Crystal record: FeTaS4 (Cmmm)

The starting structure is that of MnO2 (P4_2/mnm), with Mn replaced by equal parts of Fe and Ta and O replaced by S in one ordered arrangement.

How was it computed?
GPAW relaxed the cell in PBE, with GPAW's PBE PAW data sets, plane waves to 550 eV, Gaussian smearing of 0.1 eV. A copy was also relaxed with the machine-learned potential SevenNet-l3i5.

Computing times, on virtual CPUs of a shared server
Method | k-points | One run
PBE (GPAW) | 6×6×6 | 6.1 min on 8 CPUs
SevenNet-l3i5 | n/a | 1.3 s on 1 CPU
One run is the wall time to compute the 12-atom cell from scratch, at fixed geometry with those k-points, plus any analysis of its bands, orbitals and charges, which differs between methods.

A machine-learned potential finds that this structure, once disturbed, distorts and gains at least 19 meV per atom. The density of states is a broadened average over interpolated bands, and can be 20% or more from the value at the Fermi level itself. The formation energy's elemental references include the S8 molecule. Bulk FeTaS4 was computed with one antiparallel order, which can lower its symmetry. At its relaxed geometry under PBE, the parallel order ends about 50 meV per magnetic atom higher, and no other order was tried. The k-mesh alone can make changes of about 3% in the density of states, so its trend here is hardly resolved.

Where are the atoms?
The crystal is orthorhombic (Cmmm). Its 12-atom cell in fractional coordinates:
a, b, c = 6.619, 6.619, 6.619 Å; α, β, γ = 72.94°, 62.14°, 103.85°
S 0.5 0.6846 0.8154
S 0.5399 0.7899 0.25
S 0.5 0.3154 0.1846
S 0.9601 0.2101 0.25
S 0 0.6846 0.3154
S 0.0399 0.7899 0.75
S 0 0.3154 0.6846
S 0.4601 0.2101 0.75
Fe 0.25 0.5 0.25
Fe 0.75 0.5 0.75
Ta 0 0 0
Ta 0.5 0 0.5

What does the calculation predict?
Property | Method and value
Formation energy (eV/atom) | PBE gives −0.580, SevenNet-l3i5 gives −0.552
Volume per atom (Å³) | PBE gives 18.29, SevenNet-l3i5 gives 17.59
Density of states within 0.4 eV of E_F (states/eV per atom) | PBE gives 0.64

It has no band gap in PBE, and the states at the Fermi level are mainly Fe d and S p.

What is known of its stability?
At 0 K, SevenNet-l3i5 finds it unstable, with imaginary vibration at the zone centre (down to 74i cm⁻¹).